Crystal record: BaCaAlAu2 (I-4m2)

BaCaAlAu2 was built from BaCaMgAu2 (I-4m2) by replacing Mg by Al.

We optimised the atoms and lattice with plane-wave r2SCAN in our DFT code, keeping the symmetry. For comparison we relaxed it with PBEsol (our DFT code).

Computing times, on virtual CPUs of a shared AMD EPYC server
Method | k-points | One run
r2SCAN (our DFT code) | 8×8×8 | 78 s on 1 CPU
PBEsol (our DFT code) | 8×8×8 | 47 s on 1 CPU
MS2 (VASP) | 8×8×8 | not given
r2SCAN-L (VASP) | 8×8×8 | not given
HSE06 (our DFT code) | 7×7×7 | 92 s on 4 CPUs
HSE12s (our DFT code) | 7×7×7 | 86 s on 4 CPUs
One run is the wall time to compute the 5-atom cell from scratch, at fixed geometry with those k-points, plus any analysis of its bands, orbitals and charges, which differs between methods.

A machine-learned potential finds that this structure, once disturbed, distorts and gains at least 21 meV per atom. The plasma energy is the unscreened one, from the bands' slopes on the Fermi surface, which was sampled on a fine grid of its own, and not on the k-mesh. It is not the plasmon's energy, which is shifted by transitions between bands. Among metals that have been measured, Drude fits to optical data mostly come within 10% of such values for simple and noble metals. They are up to about 40% lower for transition metals and their compounds, and lower still for strongly correlated ones. The mean over directions is a root mean square. Spin-orbit coupling can matter with Au: in tests on metals with 5d elements, it lowered the plasma energy by 5% typically and 17% at most. The product ρλ of resistivity and mean free path follows from the Fermi surface alone, which was sampled on a fine grid of its own, and not on the k-mesh. It assumes one mean free path λ for all electrons, and gives neither ρ nor λ by itself. The smaller it is, the less resistivity a thin film's or wire's surfaces add. As a guide to real films it is rough: among metals that have been measured, fits to resistivity against thickness match it for some, and are larger for most, at times tenfold. The mean over directions is a harmonic one, and can be far from the value in any one direction: here the values in the basal plane and along c differ by a factor of up to 2.0. Spin-orbit coupling can matter with Au: in tests on W and Pt, it raised ρλ by 10 to 25%.

The crystal is tetragonal (I-4m2). Its primitive cell in fractional coordinates:
a, b, c = 4.583, 4.583, 7.098 Å; α, β, γ = 108.83°, 71.17°, 90°
Al 0.75 0.75 0.5
Ca 0.25 0.25 0.5
Ba 0 0 0
Au 0.3863 0.6137 0.2275
Au 0.6137 0.3863 0.7725

Method | Formation energy (eV/atom) | Volume per atom (Å³) | Drude plasma energy (mean over directions), in eV | Resistivity times mean free path, ρλ (mean over directions), in 10⁻¹⁶ Ω m²
r2SCAN | −0.633 | 26.52 | 3.64 | 18.8
PBEsol | −0.572 | 25.62 | 3.65 | 17.7

It has no band gap in r2SCAN. It has none in HSE06 or HSE12s either.

At 0 K, PBEsol finds no imaginary vibration at the zone centre.